Relaxed structures: Sn2Ge6Se7Te

One point defect at a time was put into Sn2Ge6Se7Te: Ge vacancy (site 3 of 6); Ge vacancy (site 6 of 6); Ge-on-Sn antisite (site 1 of 2). The perfect cell has 32 atoms. Its lattice was held, and the atoms relaxed.

Sn2Ge6Se7Te (Pm), relaxed in r2SCAN+rVV10:
{"group": "Pm", "cell": {"a": 9.152, "b": 3.92, "c": 11.258, "beta": 90.26}, "sites": [["Ge", "1a", 0.3102, 0, 0.3815], ["Ge", "1a", 0.46, 0, 0.8686], ["Ge", "1a", 0.8066, 0, 0.3785], ["Ge", "1a", 0.9413, 0, 0.8634], ["Ge", "1b", 0.1779, 0.5, 0.6133], ["Ge", "1b", 0.6914, 0.5, 0.6233], ["Se", "1a", 0.255, 0, 0.1599], ["Se", "1a", 0.5093, 0, 0.6479], ["Se", "1a", 0.7548, 0, 0.1558], ["Se", "1a", 0.9969, 0, 0.6424], ["Se", "1b", 0.4934, 0.5, 0.3619], ["Se", "1b", 0.7587, 0.5, 0.8466], ["Se", "1b", 0.9906, 0.5, 0.3615], ["Sn", "1b", 0.0503, 0.5, 0.121], ["Sn", "1b", 0.5498, 0.5, 0.1202], ["Te", "1b", 0.2538, 0.5, 0.8541]]}

Sn2Ge6Se7Te (Pm), relaxed in rVV10:
{"group": "Pm", "cell": {"a": 9.074, "b": 4.063, "c": 11.573, "beta": 90.61}, "sites": [["Ge", "1a", 0.3139, 0, 0.3787], ["Ge", "1a", 0.4594, 0, 0.8662], ["Ge", "1a", 0.8103, 0, 0.375], ["Ge", "1a", 0.9375, 0, 0.8612], ["Ge", "1b", 0.1758, 0.5, 0.6169], ["Ge", "1b", 0.6852, 0.5, 0.6248], ["Se", "1a", 0.264, 0, 0.1573], ["Se", "1a", 0.4973, 0, 0.6451], ["Se", "1a", 0.7641, 0, 0.1517], ["Se", "1a", 0.9889, 0, 0.6405], ["Se", "1b", 0.0008, 0.5, 0.3651], ["Se", "1b", 0.5039, 0.5, 0.3641], ["Se", "1b", 0.7493, 0.5, 0.849], ["Sn", "1b", 0.0516, 0.5, 0.1241], ["Sn", "1b", 0.5514, 0.5, 0.122], ["Te", "1b", 0.2467, 0.5, 0.8582]]}

A neutral Ge vacancy (site 3 of 6) in Sn2Ge6Se7Te (Pm), 32-atom cell, relaxed in r2SCAN+rVV10 (doubtful: the cells may differ in a second way, such as a distortion that only some of them made, so their differences needn't come from the stated change):
31
Lattice="0 -7.8402 0 9.1523 0 -0.02 -0.0267 3.9201 11.2578" pbc="T T T"
Sn 1.581 -5.88 1.425
Sn 6.128 -5.88 1.39
Sn 6.113 -1.96 1.439
Sn 1.574 -1.96 1.457
Se 3.567 -3.931 1.573
Se 8.15 -3.895 1.558
Se 3.567 0.011 1.573
Se 8.15 -0.025 1.558
Se 1.04 -5.88 4.142
Ge 8.295 -4.059 4.125
Ge 8.295 0.138 4.125
Ge 3.644 -3.897 4.17
Ge 3.644 -0.024 4.17
Se 5.299 -5.88 4.374
Se 5.433 -1.96 4.387
Se 0.717 -1.96 4.605
Ge 5.354 -1.96 7.023
Ge 9.017 -1.96 6.953
Ge 5.255 1.96 7.014
Se 3.545 -3.969 7.13
Se 7.671 -3.963 7.085
Se 3.545 0.048 7.13
Se 7.671 0.043 7.085
Te 1.178 -1.96 9.35
Ge 7.67 -3.958 9.632
Ge 3.255 -3.877 9.606
Ge 3.255 -0.043 9.606
Ge 7.67 0.038 9.632
Te 1.383 1.96 9.762
Se 6.028 -1.96 9.89
Se 5.861 1.96 9.861

A neutral Ge vacancy (site 3 of 6) in Sn2Ge6Se7Te (Pm), 32-atom cell, relaxed in rVV10 (doubtful: the cells may differ in a second way, such as a distortion that only some of them made, so their differences needn't come from the stated change):
31
Lattice="0 -8.1261 0 9.074 0 -0.0486 -0.0611 4.063 11.5724" pbc="T T T"
Sn 5.909 -6.095 1.387
Sn 1.39 -2.032 1.45
Sn 5.922 -2.032 1.442
Sn 1.393 -6.095 1.508
Se 3.426 -4.076 1.611
Se 7.98 -4.046 1.58
Se 3.426 0.013 1.611
Se 7.98 -0.018 1.58
Ge 8.16 -4.159 4.248
Ge 8.16 0.096 4.248
Se 0.948 -6.095 4.314
Ge 3.609 -4.059 4.291
Ge 3.609 -0.004 4.291
Se 5.378 -6.095 4.449
Se 5.387 -2.032 4.455
Se 0.829 -2.032 4.653
Ge 0.06 -2.032 7.163
Ge 5.362 -2.032 7.202
Ge 5.257 2.032 7.179
Se 3.511 -4.121 7.31
Se 7.71 -4.073 7.264
Se 7.71 0.01 7.264
Se 3.511 0.058 7.31
Te 1.253 -2.032 9.715
Ge 3.286 -4.092 9.869
Ge 7.617 -4.08 9.889
Ge 3.286 0.029 9.869
Ge 7.617 0.017 9.889
Te 1.265 2.032 9.998
Se 5.863 -2.032 10.11
Se 5.82 2.032 10.088

A neutral Ge vacancy (site 6 of 6) in Sn2Ge6Se7Te (Pm), 32-atom cell, relaxed in r2SCAN+rVV10:
31
Lattice="0 -7.8402 0 9.1523 0 -0.02 -0.0267 3.9201 11.2578" pbc="T T T"
Sn 5.443 -1.96 0.919
Sn 5.183 -5.88 1.251
Sn 0.545 -5.88 1.436
Sn 0.553 -1.96 1.41
Se 7.088 -3.953 1.768
Se 2.427 -3.911 1.796
Se 2.427 -0.009 1.796
Se 7.088 0.033 1.768
Se 4.615 -5.88 4.002
Se 9.109 -5.88 4.149
Se 0 -1.96 4.139
Se 4.559 -1.96 4.091
Ge 2.91 -3.976 4.288
Ge 7.441 -3.894 4.314
Ge 7.441 -0.026 4.314
Ge 2.91 0.056 4.288
Ge 5.622 -1.96 6.472
Se 4.28 -3.951 7.071
Ge 1.608 -1.96 7.119
Se 4.28 0.031 7.071
Ge 1.544 1.96 7.083
Se 9.05 -3.928 7.367
Se 9.05 0.008 7.367
Ge 4.239 -3.861 9.473
Ge 4.239 -0.059 9.473
Se 6.813 -1.96 9.655
Te 2.42 1.96 9.75
Se 6.81 1.96 9.661
Ge 8.446 -3.898 9.834
Te 2.313 -1.96 9.805
Ge 8.446 -0.022 9.834

A neutral Ge vacancy (site 6 of 6) in Sn2Ge6Se7Te (Pm), 32-atom cell, relaxed in rVV10:
31
Lattice="0 -8.1261 0 9.074 0 -0.0486 -0.0611 4.063 11.5724" pbc="T T T"
Sn 5.405 -2.032 1.041
Sn 5.191 -6.095 1.351
Sn 0.641 -6.095 1.518
Sn 0.631 -2.032 1.51
Se 2.578 -4.052 1.757
Se 7.16 -4.088 1.758
Se 2.578 -0.011 1.757
Se 7.16 0.025 1.758
Se 4.752 -6.095 4.194
Se 4.697 -2.032 4.226
Ge 3.001 -4.104 4.317
Se 0.17 -2.032 4.338
Ge 3.001 0.041 4.317
Se 0.128 -6.095 4.35
Ge 7.47 -4.047 4.392
Ge 7.47 -0.016 4.392
Ge 5.558 -2.032 6.819
Se 4.039 -4.045 7.239
Se 4.039 -0.018 7.239
Ge 1.464 -2.032 7.317
Ge 1.337 2.032 7.253
Se 8.747 -4.069 7.464
Se 8.747 0.006 7.464
Ge 4.06 -4.028 9.707
Ge 4.06 -0.035 9.707
Se 6.568 -2.032 9.928
Se 6.559 2.032 9.921
Ge 8.251 -4.05 9.992
Ge 8.251 -0.013 9.992
Te 2.19 2.032 10.049
Te 2.117 -2.032 10.117

A neutral Ge-on-Sn antisite (site 1 of 2) in Sn2Ge6Se7Te (Pm), 32-atom cell, relaxed in r2SCAN+rVV10:
32
Lattice="0 -7.8402 0 9.1523 0 -0.02 -0.0267 3.9201 11.2578" pbc="T T T"
Sn 5.032 -5.88 1.324
Sn 0.42 -1.96 1.343
Sn 5.062 -1.96 1.328
Ge 0.564 -5.88 1.556
Se 6.924 -3.93 1.698
Se 6.924 0.009 1.698
Se 2.262 -3.98 1.805
Se 2.262 0.06 1.805
Se 4.508 -5.88 4.049
Se 9.084 -5.88 4.014
Se 4.492 -1.96 4.033
Se 9.053 -1.96 4.033
Ge 7.38 -3.922 4.202
Ge 7.38 0.002 4.202
Ge 2.827 -3.926 4.289
Ge 2.827 0.006 4.289
Ge 1.627 -1.96 6.942
Ge 1.621 1.96 6.921
Ge 6.313 -1.96 7.006
Ge 6.303 1.96 7.006
Se 9.112 -3.923 7.212
Se 9.112 0.003 7.212
Se 4.638 -3.914 7.281
Se 4.638 -0.006 7.281
Se 6.923 -1.96 9.512
Se 6.911 1.96 9.513
Te 2.273 -1.96 9.648
Te 2.304 1.96 9.621
Ge 8.59 -3.921 9.703
Ge 8.59 0.001 9.703
Ge 4.178 -3.909 9.768
Ge 4.178 -0.011 9.768

A neutral Ge-on-Sn antisite (site 1 of 2) in Sn2Ge6Se7Te (Pm), 32-atom cell, relaxed in rVV10:
32
Lattice="0 -8.1261 0 9.074 0 -0.0486 -0.0611 4.063 11.5724" pbc="T T T"
Sn 5.015 -6.095 1.366
Sn 0.45 -2.032 1.427
Sn 5.055 -2.032 1.365
Ge 0.585 -6.095 1.633
Se 6.963 -4.077 1.669
Se 6.963 0.014 1.669
Se 2.338 -4.126 1.812
Se 2.338 0.063 1.812
Se 0.019 -6.095 4.191
Se 4.571 -6.095 4.178
Se -0.006 -2.032 4.217
Se 4.56 -2.032 4.157
Ge 7.347 -4.064 4.253
Ge 7.347 0.001 4.253
Ge 2.843 -4.066 4.364
Ge 2.843 0.003 4.364
Ge 1.55 2.032 7.148
Ge 1.554 -2.032 7.178
Ge 6.166 -2.032 7.2
Ge 6.154 2.032 7.205
Se 4.45 -4.055 7.442
Se 8.92 -4.067 7.357
Se 4.45 -0.008 7.442
Se 8.92 0.004 7.357
Se 6.732 -2.032 9.784
Se 6.719 2.032 9.789
Ge 8.437 -4.063 9.918
Ge 8.437 0 9.918
Te 2.173 2.032 9.93
Ge 4.088 -4.052 10.005
Te 2.137 -2.032 9.971
Ge 4.088 -0.011 10.005
